Relaxed structures: CrSi2

In CrSi2, one Si atom in 18 was replaced by Mg, Br or Pt. All runs used one cell of 27 atoms, in which the atoms and the lattice relaxed.

Mg substituting for Si in CrSi2 (P6222), 1 in 18, spin-polarized, relaxed in r2SCAN:
27
Lattice="-6.6332 3.8137 -0.0142 -6.6332 -3.8137 -0.0142 4.4359 0 6.3154" pbc="T T T"
Mg -6.633 -2.541 -0.014
Si -4.421 -1.272 0.004
Cr -2.285 -0.041 0.004
Cr -6.633 0.08 -0.014
Si -8.854 1.264 -0.019
Si -4.413 1.264 -0.009
Si -6.633 2.522 -0.014
Si -7.718 -0.665 2.064
Si -3.343 -0.615 2.094
Si -9.919 0.61 2.083
Si -1.125 0.608 2.127
Si -5.515 0.653 2.096
Cr -7.73 1.898 2.085
Cr -3.313 1.918 2.106
Si -5.541 3.219 2.056
Cr -5.503 -1.886 2.173
Cr -3.328 -1.886 4.114
Si -1.113 -0.665 4.223
Si -5.487 -0.615 4.193
Si -7.706 0.608 4.16
Si 1.088 0.61 4.204
Si -3.315 0.653 4.191
Cr -5.518 1.918 4.181
Cr -1.101 1.898 4.202
Si -3.289 3.219 4.231
Si -4.41 -1.272 6.283
Cr -6.546 -0.041 6.283

Mg substituting for Si in CrSi2 (P6222), 1 in 18, spin-polarized, relaxed in PBEsol (doubtful):
27
Lattice="-6.6314 3.8125 -0.0148 -6.6314 -3.8125 -0.0148 4.4353 0 6.3082" pbc="T T T"
Mg -6.631 -2.544 -0.015
Si -4.424 -1.276 0.006
Cr -2.287 -0.04 0.005
Cr -6.631 0.078 -0.015
Si -8.846 1.266 -0.017
Si -6.631 2.511 -0.015
Si -7.71 -0.663 2.059
Si -3.34 -0.621 2.093
Si -9.923 0.615 2.082
Si -1.124 0.61 2.123
Si -5.518 0.653 2.091
Cr -7.725 1.899 2.089
Cr -3.314 1.919 2.102
Si -5.539 3.22 2.051
Cr -5.499 -1.884 2.163
Cr -3.328 -1.884 4.115
Si -1.117 -0.663 4.219
Si -5.487 -0.621 4.186
Si -7.704 0.61 4.156
Si 1.095 0.615 4.197
Si -3.309 0.653 4.187
Cr -5.513 1.919 4.177
Cr -1.103 1.899 4.19
Si -3.289 3.22 4.227
Si -4.404 -1.276 6.272
Cr -6.541 -0.04 6.274
Si 0.019 1.266 6.296

Mg substituting for Si in CrSi2 (P6222), 1 in 18, spin-polarized, relaxed in r2SCAN+rVV10:
27
Lattice="-6.6223 3.8075 -0.0145 -6.6223 -3.8075 -0.0145 4.4288 0 6.3068" pbc="T T T"
Mg -6.622 -2.536 -0.014
Si -4.414 -1.271 0.004
Cr -2.28 -0.041 0.005
Cr -6.622 0.08 -0.014
Si -4.405 1.262 -0.009
Si -6.622 2.52 -0.014
Si -7.705 -0.665 2.062
Si -3.338 -0.615 2.091
Si -9.903 0.61 2.08
Si -1.122 0.607 2.123
Si -5.506 0.651 2.093
Cr -7.717 1.895 2.081
Cr -3.307 1.915 2.104
Si -5.531 3.214 2.053
Cr -5.495 -1.883 2.169
Cr -3.321 -1.883 4.109
Si -1.111 -0.665 4.216
Si -5.478 -0.615 4.187
Si -7.693 0.607 4.155
Si 1.088 0.61 4.198
Si -3.31 0.651 4.185
Cr -5.509 1.915 4.174
Cr -1.099 1.895 4.197
Si -3.285 3.214 4.225
Si -4.402 -1.271 6.274
Cr -6.536 -0.041 6.273
Si -4.41 1.262 6.287

Br substituting for Si in CrSi2 (P6222), 1 in 18, spin-polarized, relaxed in r2SCAN (doubtful):
27
Lattice="-6.6172 3.8199 0.0114 -6.6172 -3.8199 0.0114 4.4004 0 6.4" pbc="T T T"
Br -6.617 -2.57 0.011
Si -4.328 -1.225 0.016
Cr -6.617 0.012 0.011
Cr -2.249 -0.016 0.012
Si -8.831 1.271 0.018
Si -6.617 2.437 0.011
Si -7.743 -0.655 2.131
Si -9.927 0.64 2.148
Si -5.511 0.642 2.145
Cr -7.7 1.918 2.123
Si -5.52 3.186 2.149
Cr -5.501 -1.878 2.209
Si -3.324 -0.629 2.15
Cr -3.309 1.919 2.158
Si -1.155 0.616 2.273
Si -7.679 0.616 4.15
Cr -3.333 -1.878 4.213
Si -1.091 -0.655 4.292
Si -5.51 -0.629 4.273
Si -3.323 0.642 4.278
Si 1.092 0.64 4.275
Cr -5.525 1.919 4.265
Cr -1.134 1.918 4.3
Si -3.314 3.186 4.274
Si -4.506 -1.225 6.407
Cr -6.585 -0.016 6.41
Si -0.003 1.271 6.405

Br substituting for Si in CrSi2 (P6222), 1 in 18, spin-polarized, relaxed in PBEsol:
27
Lattice="-6.6045 3.8142 0.013 -6.6045 -3.8142 0.013 4.3904 0 6.3918" pbc="T T T"
Br -6.604 -2.562 0.013
Si -4.326 -1.225 0.015
Cr -6.604 0.01 0.013
Cr -2.239 -0.008 0.008
Si -8.813 1.271 0.022
Si -6.604 2.433 0.013
Si -7.718 -0.66 2.129
Si -3.316 -0.627 2.149
Si -5.501 0.643 2.142
Cr -7.689 1.916 2.129
Si -5.513 3.181 2.144
Cr -5.487 -1.881 2.208
Si -9.904 0.637 2.153
Cr -3.304 1.917 2.152
Si -1.149 0.615 2.26
Cr -3.332 -1.881 4.21
Si -7.67 0.615 4.157
Si -1.101 -0.66 4.289
Si -5.503 -0.627 4.268
Si -3.317 0.643 4.275
Si 1.085 0.637 4.265
Cr -5.515 1.917 4.266
Cr -1.13 1.916 4.289
Si -3.305 3.181 4.274
Si -4.492 -1.225 6.403
Cr -6.579 -0.008 6.41
Si -0.005 1.271 6.395

Br substituting for Si in CrSi2 (P6222), 1 in 18, spin-polarized, relaxed in r2SCAN+rVV10 (doubtful):
27
Lattice="-6.6046 3.8129 0.0124 -6.6046 -3.8129 0.0124 4.391 0 6.3897" pbc="T T T"
Br -6.605 -2.565 0.012
Si -4.321 -1.224 0.016
Cr -6.605 0.011 0.012
Cr -2.243 -0.016 0.014
Si -8.814 1.269 0.019
Si -6.605 2.433 0.012
Si -7.728 -0.654 2.129
Si -3.318 -0.628 2.147
Si -9.908 0.639 2.146
Si -5.501 0.641 2.143
Cr -7.685 1.914 2.121
Si -5.509 3.181 2.146
Cr -5.491 -1.875 2.206
Cr -3.303 1.915 2.155
Si -1.152 0.616 2.268
Si -7.666 0.616 4.147
Cr -3.327 -1.875 4.209
Si -1.09 -0.654 4.285
Si -5.5 -0.628 4.267
Si -3.317 0.641 4.272
Si 1.09 0.639 4.268
Cr -5.515 1.915 4.26
Cr -1.133 1.914 4.293
Si -3.309 3.181 4.268
Si -4.497 -1.224 6.398
Cr -6.575 -0.016 6.401
Si -0.004 1.269 6.395

Pt substituting for Si in CrSi2 (P6222), 1 in 18, spin-polarized, relaxed in r2SCAN:
27
Lattice="-6.653 3.8281 -0.0311 -6.653 -3.8281 -0.0311 4.4658 0 6.3097" pbc="T T T"
Pt -6.653 -2.568 -0.031
Si -8.783 -1.312 -0.034
Cr -10.978 -0.071 -0.019
Cr -6.653 0.131 -0.031
Si -4.434 1.274 -0.012
Si -6.653 2.63 -0.031
Si -3.346 -0.617 2.036
Si -9.927 0.605 2.05
Si -7.738 -0.625 2.066
Si -5.524 0.639 2.087
Si -1.112 0.626 2.056
Cr -7.746 1.913 2.072
Cr -3.305 1.91 2.087
Si -5.527 3.194 2.059
Cr -5.483 -1.891 2.194
Cr -3.357 -1.891 4.053
Si -5.494 -0.617 4.212
Si -1.102 -0.625 4.182
Si -7.729 0.626 4.191
Si -3.316 0.639 4.16
Si 1.087 0.605 4.198
Cr -5.535 1.91 4.16
Cr -1.094 1.913 4.175
Si -3.313 3.194 4.188
Si -0.057 -1.312 6.282
Cr 2.138 -0.071 6.267
Si -4.407 1.274 6.259

Pt substituting for Si in CrSi2 (P6222), 1 in 18, spin-polarized, relaxed in PBEsol:
27
Lattice="-6.6481 3.8282 -0.0352 -6.6481 -3.8282 -0.0352 4.4665 0 6.3065" pbc="T T T"
Pt -6.648 -2.563 -0.035
Si -4.522 -1.312 -0.023
Cr -10.972 -0.069 -0.025
Cr -6.648 0.131 -0.035
Si -4.43 1.276 -0.015
Si -6.648 2.634 -0.035
Si -3.338 -0.62 2.034
Si -9.923 0.608 2.041
Si -7.727 -0.631 2.056
Si -5.522 0.639 2.083
Si -1.101 0.626 2.057
Cr -7.734 1.909 2.063
Cr -3.3 1.913 2.079
Si -5.521 3.194 2.054
Cr -5.48 -1.892 2.189
Cr -3.35 -1.892 4.047
Si -5.491 -0.62 4.202
Si -1.102 -0.631 4.18
Si -7.729 0.626 4.179
Si -3.308 0.639 4.153
Si 1.093 0.608 4.195
Cr -5.53 1.913 4.157
Cr -1.096 1.909 4.173
Si -3.309 3.194 4.182
Si -4.308 -1.312 6.259
Cr 2.142 -0.069 6.261
Si -4.399 1.276 6.251

Pt substituting for Si in CrSi2 (P6222), 1 in 18, spin-polarized, relaxed in r2SCAN+rVV10:
27
Lattice="-6.6416 3.8215 -0.0305 -6.6416 -3.8215 -0.0305 4.4577 0 6.3002" pbc="T T T"
Pt -6.642 -2.564 -0.031
Si -8.769 -1.309 -0.034
Cr -10.96 -0.07 -0.018
Cr -6.642 0.13 -0.031
Si -4.427 1.272 -0.012
Si -6.642 2.624 -0.031
Si -3.34 -0.616 2.033
Si -9.911 0.605 2.048
Si -7.725 -0.624 2.063
Si -5.515 0.638 2.085
Si -1.11 0.624 2.054
Cr -7.733 1.91 2.071
Cr -3.3 1.907 2.084
Si -5.518 3.189 2.056
Cr -5.474 -1.888 2.19
Cr -3.352 -1.888 4.05
Si -5.486 -0.616 4.206
Si -1.101 -0.624 4.177
Si -7.716 0.624 4.185
Si -3.31 0.638 4.154
Si 1.085 0.605 4.192
Cr -5.526 1.907 4.156
Cr -1.093 1.91 4.168
Si -3.307 3.189 4.183
Si -0.057 -1.309 6.273
Cr 2.135 -0.07 6.257
Si -4.399 1.272 6.251
